Relaxed structures: Ca6Zn5Sn

Films of Ca6Zn5Sn were cut with (001) or (100) faces. Each has the bulk's composition, and bare surfaces. Indices refer to the conventional cell of the ordered crystal (Immm). On the cubic axes of the simpler crystal in which Zn and Sn aren't told apart, (001) is of the type {110} and (100) is of the type {110}. The in-plane lattice was held at the bulk's, and all atoms relaxed.

Ca6Zn5Sn (Immm), relaxed in r2SCAN+D3(BJ) (our DFT code):
{"group": "Immm", "cell": {"a": 5.143, "b": 7.358, "c": 15.473}, "sites": [["Ca", "4g", 0, 0.2416, 0], ["Ca", "8l", 0, 0.254, 0.3308], ["Sn", "2c", 0, 0, 0.5], ["Zn", "2b", 0, 0.5, 0.5], ["Zn", "4i", 0, 0, 0.1655], ["Zn", "4j", 0, 0.5, 0.1665]]}

Ca6Zn5Sn (Immm), relaxed in LDA (SIESTA):
{"group": "Immm", "cell": {"a": 5.014, "b": 7.238, "c": 15.082}, "sites": [["Ca", "4g", 0, 0.2398, 0], ["Ca", "8l", 0, 0.2551, 0.3301], ["Sn", "2c", 0, 0, 0.5], ["Zn", "2b", 0, 0.5, 0.5], ["Zn", "4i", 0, 0, 0.164], ["Zn", "4j", 0, 0.5, 0.1632]]}

The (001) surface of Ca6Zn5Sn (Immm), 7.7 Å film, relaxed in r2SCAN (our DFT code):
12
Lattice="5.1882 0 0 0 7.4282 0 0 0 18.2165" pbc="T T F"
Ca 0 1.891 6.44
Ca 0 5.538 6.44
Zn 2.594 0 6.638
Zn 2.594 3.714 6.664
Sn 0 0 9.108
Ca 2.594 1.917 9.108
Zn 0 3.714 9.108
Ca 2.594 5.511 9.108
Zn 2.594 0 11.578
Zn 2.594 3.714 11.552
Ca 0 1.891 11.777
Ca 0 5.538 11.777

The (001) surface of Ca6Zn5Sn (Immm), 7.7 Å film, relaxed in PBEsol (our DFT code):
12
Lattice="5.1233 0 0 0 7.3563 0 0 0 18.2165" pbc="T T F"
Ca 0 1.871 6.465
Ca 0 5.485 6.465
Zn 2.562 0 6.706
Zn 2.562 3.678 6.698
Sn 0 0 9.108
Ca 2.562 1.906 9.108
Zn 0 3.678 9.108
Ca 2.562 5.45 9.108
Zn 2.562 0 11.51
Zn 2.562 3.678 11.519
Ca 0 1.871 11.751
Ca 0 5.485 11.751

The (001) surface of Ca6Zn5Sn (Immm), 7.7 Å film, relaxed in r2SCAN+D3(BJ) (our DFT code):
12
Lattice="5.1432 0 0 0 7.3562 0 0 0 18.2165" pbc="T T F"
Ca 0 1.871 6.432
Ca 0 5.485 6.432
Zn 2.572 0 6.651
Zn 2.572 3.678 6.671
Sn 0 0 9.108
Ca 2.572 1.902 9.108
Zn 0 3.678 9.108
Ca 2.572 5.455 9.108
Zn 2.572 3.678 11.545
Zn 2.572 0 11.565
Ca 0 1.871 11.784
Ca 0 5.485 11.784

The (001) surface of Ca6Zn5Sn (Immm), 7.7 Å film, relaxed in LDA (SIESTA):
12
Lattice="5.0142 0 0 0 7.2346 0 0 0 18.2165" pbc="T T F"
Ca 0 1.84 6.521
Ca 0 5.394 6.521
Zn 2.507 0 6.757
Zn 2.507 3.617 6.775
Sn 0 0 9.108
Ca 2.507 1.874 9.108
Zn 0 3.617 9.108
Ca 2.507 5.361 9.108
Zn 2.507 3.617 11.442
Zn 2.507 0 11.46
Ca 0 1.84 11.695
Ca 0 5.394 11.695

The (100) surface of Ca6Zn5Sn (Immm), 7.7 Å film, relaxed in r2SCAN (our DFT code):
36
Lattice="15.6163 0 0 0 7.4282 0 0 0 18.1238" pbc="T T F"
Sn 0 3.714 6.344
Ca 7.808 1.864 6.38
Ca 7.808 5.564 6.38
Ca 2.625 1.873 6.48
Ca 12.991 1.873 6.48
Ca 2.625 5.555 6.48
Ca 12.991 5.555 6.48
Zn 5.234 0 6.634
Zn 10.382 0 6.634
Zn 0 0 6.701
Zn 5.252 3.714 6.666
Zn 10.364 3.714 6.666
Zn 2.596 0 9.062
Sn 7.808 0 9.062
Zn 13.021 0 9.062
Ca 0 1.88 9.062
Ca 5.159 1.878 9.062
Ca 10.458 1.878 9.062
Zn 2.604 3.714 9.062
Zn 7.808 3.714 9.062
Zn 13.012 3.714 9.062
Ca 0 5.548 9.062
Ca 5.159 5.55 9.062
Ca 10.458 5.55 9.062
Zn 0 0 11.422
Zn 5.234 0 11.49
Zn 10.382 0 11.49
Zn 5.252 3.714 11.458
Zn 10.364 3.714 11.458
Ca 2.625 1.873 11.643
Ca 12.991 1.873 11.643
Ca 2.625 5.555 11.643
Ca 12.991 5.555 11.643
Ca 7.808 1.864 11.744
Ca 7.808 5.564 11.744
Sn 0 3.714 11.78

The (100) surface of Ca6Zn5Sn (Immm), 7.7 Å film, relaxed in PBEsol (our DFT code):
36
Lattice="15.4219 0 0 0 7.3563 0 0 0 18.1238" pbc="T T F"
Ca 7.711 1.847 6.4
Sn 0 3.678 6.415
Ca 7.711 5.509 6.4
Ca 2.602 1.848 6.495
Ca 12.82 1.848 6.495
Ca 2.602 5.508 6.495
Ca 12.82 5.508 6.495
Zn 0 0 6.698
Zn 5.178 0 6.699
Zn 10.244 0 6.699
Zn 5.191 3.678 6.675
Zn 10.231 3.678 6.675
Zn 2.581 0 9.062
Sn 7.711 0 9.062
Zn 12.841 0 9.062
Ca 0 1.83 9.062
Ca 5.095 1.876 9.062
Ca 10.327 1.876 9.062
Zn 2.522 3.678 9.062
Zn 7.711 3.678 9.062
Zn 12.9 3.678 9.062
Ca 0 5.526 9.062
Ca 5.095 5.48 9.062
Ca 10.327 5.48 9.062
Zn 0 0 11.425
Zn 5.178 0 11.424
Zn 10.244 0 11.424
Zn 5.191 3.678 11.449
Zn 10.231 3.678 11.449
Ca 2.602 1.848 11.628
Ca 12.82 1.848 11.628
Ca 2.602 5.508 11.628
Ca 12.82 5.508 11.628
Ca 7.711 1.847 11.724
Sn 0 3.678 11.709
Ca 7.711 5.509 11.724

The (100) surface of Ca6Zn5Sn (Immm), 7.7 Å film, relaxed in r2SCAN+D3(BJ) (our DFT code):
36
Lattice="15.4744 0 0 0 7.3562 0 0 0 18.1238" pbc="T T F"
Sn 0 3.678 6.34
Ca 7.737 1.85 6.366
Ca 7.737 5.506 6.366
Ca 2.609 1.854 6.476
Ca 12.865 1.854 6.476
Ca 2.609 5.502 6.476
Ca 12.865 5.502 6.476
Zn 0 0 6.713
Zn 5.191 0 6.653
Zn 10.284 0 6.653
Zn 5.208 3.678 6.675
Zn 10.267 3.678 6.675
Zn 2.57 0 9.062
Sn 7.737 0 9.062
Zn 12.904 0 9.062
Ca 0 1.865 9.062
Ca 5.112 1.864 9.062
Ca 10.362 1.864 9.062
Zn 2.594 3.678 9.062
Zn 7.737 3.678 9.062
Zn 12.88 3.678 9.062
Ca 0 5.492 9.062
Ca 5.112 5.492 9.062
Ca 10.362 5.492 9.062
Zn 0 0 11.411
Zn 5.208 3.678 11.448
Zn 10.267 3.678 11.448
Zn 5.191 0 11.471
Zn 10.284 0 11.471
Ca 2.609 1.854 11.648
Ca 12.865 1.854 11.648
Ca 2.609 5.502 11.648
Ca 12.865 5.502 11.648
Ca 7.737 1.85 11.758
Sn 0 3.678 11.783
Ca 7.737 5.506 11.758

The (100) surface of Ca6Zn5Sn (Immm), 7.7 Å film, relaxed in LDA (SIESTA):
36
Lattice="15.0852 0 0 0 7.2346 0 0 0 18.1238" pbc="T T F"
Sn 0 3.617 6.344
Ca 7.543 1.827 6.473
Ca 7.543 5.408 6.473
Ca 2.544 1.823 6.563
Ca 12.541 1.823 6.563
Ca 2.544 5.412 6.563
Ca 12.541 5.412 6.563
Zn 5.08 0 6.714
Zn 10.005 0 6.714
Zn 5.066 3.617 6.81
Zn 10.02 3.617 6.81
Zn 0 0 6.884
Zn 2.39 0 9.062
Sn 7.543 0 9.062
Zn 12.696 0 9.062
Ca 4.963 1.804 9.062
Ca 10.122 1.804 9.062
Ca 0 1.901 9.062
Zn 2.591 3.617 9.062
Zn 7.543 3.617 9.062
Zn 12.494 3.617 9.062
Ca 0 5.333 9.062
Ca 4.963 5.43 9.062
Ca 10.122 5.43 9.062
Zn 0 0 11.24
Zn 5.066 3.617 11.313
Zn 10.02 3.617 11.313
Zn 5.08 0 11.41
Zn 10.005 0 11.41
Ca 2.544 1.823 11.561
Ca 12.541 1.823 11.561
Ca 2.544 5.412 11.561
Ca 12.541 5.412 11.561
Ca 7.543 1.827 11.651
Ca 7.543 5.408 11.651
Sn 0 3.617 11.78
